Relaxed structures: AlB2N3

Hydrostatic pressure was applied to AlB2N3. The atoms and the lattice relaxed at each pressure.

AlB2N3 (Cm), unstable to distortion according to a learned potential, relaxed in rev-vdW-DF2 (Quantum ESPRESSO):
{"group": "Cm", "cell": {"a": 13.034, "b": 2.641, "c": 7.454, "beta": 119.86}, "sites": [["Al", "2a", 0.3207, 0, 0.713], ["Al", "2a", 0.3985, 0.5, 0.4074], ["B", "2a", 0.0158, 0, 0.0379], ["B", "2a", 0.1113, 0.5, 0.7119], ["B", "2a", 0.1745, 0.5, 0.3342], ["B", "2a", 0.2835, 0, 0.015], ["N", "2a", 0.0561, 0, 0.6305], ["N", "2a", 0.1214, 0, 0.2418], ["N", "2a", 0.2399, 0.5, 0.8831], ["N", "2a", 0.2906, 0.5, 0.5252], ["N", "2a", 0.3537, 0, 0.2253], ["N", "2a", 0.4672, 0, 0.9414]]}

AlB2N3 (Cm), unstable to distortion according to a learned potential, relaxed in LDA (SIESTA):
{"group": "Cm", "cell": {"a": 12.532, "b": 2.627, "c": 7.346, "beta": 118.51}, "sites": [["Al", "2a", 0.0995, 0, 0.5911], ["Al", "2a", 0.1825, 0.5, 0.29], ["B", "2a", 0.214, 0.5, 0.9805], ["B", "2a", 0.329, 0, 0.6682], ["B", "2a", 0.388, 0, 0.2828], ["B", "2a", 0.4852, 0.5, 0.9682], ["N", "2a", 0.0331, 0.5, 0.0663], ["N", "2a", 0.1413, 0.5, 0.7701], ["N", "2a", 0.2121, 0, 0.4759], ["N", "2a", 0.2586, 0, 0.1104], ["N", "2a", 0.3815, 0.5, 0.7618], ["N", "2a", 0.4419, 0.5, 0.3681]]}

AlB2N3 (Cm), at 2 GPa, relaxed in rev-vdW-DF2 (Quantum ESPRESSO):
{"group": "Cm", "cell": {"a": 12.677, "b": 2.635, "c": 7.402, "beta": 118.79}, "sites": [["Al", "2a", 0.3185, 0, 0.7119], ["Al", "2a", 0.4, 0.5, 0.4078], ["B", "2a", 0.0158, 0, 0.0338], ["B", "2a", 0.1118, 0.5, 0.7155], ["B", "2a", 0.1717, 0.5, 0.333], ["B", "2a", 0.2849, 0, 0.0187], ["N", "2a", 0.0578, 0, 0.6313], ["N", "2a", 0.1191, 0, 0.2396], ["N", "2a", 0.2405, 0.5, 0.888], ["N", "2a", 0.288, 0.5, 0.5241], ["N", "2a", 0.3571, 0, 0.2271], ["N", "2a", 0.4682, 0, 0.9359]]}

AlB2N3 (Cm), at 2 GPa, relaxed in LDA (SIESTA):
{"group": "Cm", "cell": {"a": 12.156, "b": 2.623, "c": 7.293, "beta": 117.38}, "sites": [["Al", "2a", 0.3142, 0, 0.7081], ["Al", "2a", 0.4027, 0.5, 0.4096], ["B", "2a", 0.0147, 0, 0.0268], ["B", "2a", 0.112, 0.5, 0.7225], ["B", "2a", 0.1681, 0.5, 0.3297], ["B", "2a", 0.2874, 0, 0.0241], ["N", "2a", 0.0604, 0, 0.6331], ["N", "2a", 0.1161, 0, 0.2349], ["N", "2a", 0.2416, 0.5, 0.896], ["N", "2a", 0.285, 0.5, 0.5225], ["N", "2a", 0.3632, 0, 0.2323], ["N", "2a", 0.4678, 0, 0.9271]]}

AlB2N3 (Cm), at 4 GPa, relaxed in rev-vdW-DF2 (Quantum ESPRESSO):
{"group": "Cm", "cell": {"a": 12.385, "b": 2.631, "c": 7.351, "beta": 117.9}, "sites": [["Al", "2a", 0.316, 0, 0.7109], ["Al", "2a", 0.4014, 0.5, 0.4086], ["B", "2a", 0.0158, 0, 0.0299], ["B", "2a", 0.112, 0.5, 0.7191], ["B", "2a", 0.1696, 0.5, 0.3314], ["B", "2a", 0.286, 0, 0.0221], ["N", "2a", 0.0595, 0, 0.6321], ["N", "2a", 0.1174, 0, 0.2369], ["N", "2a", 0.2408, 0.5, 0.8925], ["N", "2a", 0.2858, 0.5, 0.5231], ["N", "2a", 0.3602, 0, 0.229], ["N", "2a", 0.4688, 0, 0.931]]}
